Relaxed structures: FeCo3Ni

In FeCo3Ni, one Fe atom in 7 was replaced by Cr, Mn or Ru. All runs used one cell of 35 atoms, in which the atoms and the lattice relaxed.

FeCo3Ni (R3m), spin-polarized, relaxed in PBEsol:
{"group": "R3m", "cell": {"a": 2.456, "c": 30.262}, "sites": [["Co", "3a", 0, 0, 0.0003], ["Co", "3a", 0, 0, 0.3993], ["Co", "3a", 0, 0, 0.6011], ["Fe", "3a", 0, 0, 0.1998], ["Ni", "3a", 0, 0, 0.7995]]}

Cr substituting for Fe in FeCo3Ni (R3m), 1 in 7, spin-polarized, relaxed in PBEsol (doubtful):
{"group": "R3", "cell": {"a": 6.496, "c": 30.19}, "sites": [["Co", "3a", 0, 0, 0.0291], ["Co", "3a", 0, 0, 0.4288], ["Co", "3a", 0, 0, 0.8279], ["Co", "9b", 0.0476, 0.2381, 0.4944], ["Co", "9b", 0.0476, 0.2378, 0.6957], ["Co", "9b", 0.0484, 0.2379, 0.0956], ["Co", "9b", 0.1428, 0.7141, 0.0292], ["Co", "9b", 0.1429, 0.7145, 0.4289], ["Co", "9b", 0.1431, 0.7148, 0.8278], ["Cr", "3a", 0, 0, 0.6296], ["Fe", "9b", 0.0474, 0.2395, 0.2955], ["Fe", "9b", 0.141, 0.7134, 0.6286], ["Ni", "3a", 0, 0, 0.2284], ["Ni", "9b", 0.0467, 0.2378, 0.8949], ["Ni", "9b", 0.1424, 0.7143, 0.228]]}

Cr substituting for Fe in FeCo3Ni (R3m), 1 in 7, spin-polarized, relaxed in r2SCAN (doubtful):
{"group": "R3", "cell": {"a": 6.591, "c": 30.676}, "sites": [["Co", "3a", 0, 0, 0.0301], ["Co", "3a", 0, 0, 0.4292], ["Co", "3a", 0, 0, 0.8281], ["Co", "9b", 0.0477, 0.2387, 0.6966], ["Co", "9b", 0.0478, 0.2385, 0.4946], ["Co", "9b", 0.0482, 0.2379, 0.0959], ["Co", "9b", 0.1426, 0.714, 0.0302], ["Co", "9b", 0.1428, 0.7146, 0.8281], ["Co", "9b", 0.1429, 0.7144, 0.4289], ["Cr", "3a", 0, 0, 0.6274], ["Fe", "9b", 0.0446, 0.237, 0.2949], ["Fe", "9b", 0.1395, 0.7093, 0.628], ["Ni", "3a", 0, 0, 0.2281], ["Ni", "9b", 0.0462, 0.2376, 0.8945], ["Ni", "9b", 0.1415, 0.7148, 0.2273]]}

Mn substituting for Fe in FeCo3Ni (R3m), 1 in 7, spin-polarized, relaxed in PBEsol (doubtful):
{"group": "R3", "cell": {"a": 6.495, "c": 30.171}, "sites": [["Co", "3a", 0, 0, 0.2564], ["Co", "3a", 0, 0, 0.4577], ["Co", "3a", 0, 0, 0.8573], ["Co", "9b", 0.0474, 0.2374, 0.1241], ["Co", "9b", 0.0474, 0.2382, 0.9229], ["Co", "9b", 0.0481, 0.238, 0.5241], ["Co", "9b", 0.1426, 0.7144, 0.8576], ["Co", "9b", 0.1427, 0.7144, 0.2565], ["Co", "9b", 0.1433, 0.7143, 0.4579], ["Fe", "9b", 0.0472, 0.2392, 0.7241], ["Fe", "9b", 0.141, 0.7133, 0.0572], ["Mn", "3a", 0, 0, 0.058], ["Ni", "3a", 0, 0, 0.6571], ["Ni", "9b", 0.0464, 0.2379, 0.3234], ["Ni", "9b", 0.142, 0.7143, 0.6567]]}

Mn substituting for Fe in FeCo3Ni (R3m), 1 in 7, spin-polarized, relaxed in r2SCAN (doubtful):
{"group": "R3", "cell": {"a": 6.599, "c": 30.689}, "sites": [["Co", "3a", 0, 0, 0.1719], ["Co", "3a", 0, 0, 0.571], ["Co", "3a", 0, 0, 0.9698], ["Co", "9b", 0.046, 0.8079, 0.6367], ["Co", "9b", 0.0474, 0.8093, 0.2374], ["Co", "9b", 0.0484, 0.8101, 0.8387], ["Co", "9b", 0.141, 0.4268, 0.9697], ["Co", "9b", 0.1428, 0.4283, 0.5709], ["Co", "9b", 0.143, 0.4288, 0.172], ["Fe", "9b", 0.046, 0.8109, 0.0389], ["Fe", "9b", 0.1433, 0.4319, 0.3722], ["Mn", "3a", 0, 0, 0.3724], ["Ni", "3a", 0, 0, 0.7724], ["Ni", "9b", 0.0479, 0.8076, 0.439], ["Ni", "9b", 0.1415, 0.4287, 0.7721]]}

Ru substituting for Fe in FeCo3Ni (R3m), 1 in 7, spin-polarized, relaxed in PBEsol:
{"group": "R3", "cell": {"a": 6.51, "c": 30.304}, "sites": [["Co", "3a", 0, 0, 0.1136], ["Co", "3a", 0, 0, 0.3154], ["Co", "3a", 0, 0, 0.7146], ["Co", "9b", 0.0475, 0.2381, 0.7801], ["Co", "9b", 0.048, 0.2402, 0.9825], ["Co", "9b", 0.0487, 0.238, 0.3815], ["Co", "9b", 0.1427, 0.7144, 0.7147], ["Co", "9b", 0.1428, 0.7138, 0.3152], ["Co", "9b", 0.1437, 0.7153, 0.1134], ["Fe", "9b", 0.0444, 0.2355, 0.581], ["Fe", "9b", 0.142, 0.7105, 0.9143], ["Ni", "3a", 0, 0, 0.5136], ["Ni", "9b", 0.0469, 0.2375, 0.1803], ["Ni", "9b", 0.141, 0.7147, 0.513], ["Ru", "3a", 0, 0, 0.9148]]}

Ru substituting for Fe in FeCo3Ni (R3m), 1 in 7, spin-polarized, relaxed in r2SCAN:
{"group": "R3", "cell": {"a": 6.6, "c": 30.784}, "sites": [["Co", "3a", 0, 0, 0.2566], ["Co", "3a", 0, 0, 0.4592], ["Co", "3a", 0, 0, 0.8579], ["Co", "9b", 0.0479, 0.2398, 0.1258], ["Co", "9b", 0.048, 0.2385, 0.9232], ["Co", "9b", 0.0486, 0.2383, 0.5246], ["Co", "9b", 0.143, 0.7143, 0.8576], ["Co", "9b", 0.143, 0.7139, 0.4589], ["Co", "9b", 0.1439, 0.7154, 0.2565], ["Fe", "9b", 0.0448, 0.2345, 0.723], ["Fe", "9b", 0.1429, 0.7107, 0.0565], ["Ni", "3a", 0, 0, 0.6561], ["Ni", "9b", 0.0475, 0.2377, 0.323], ["Ni", "9b", 0.1411, 0.7145, 0.6554], ["Ru", "3a", 0, 0, 0.0564]]}
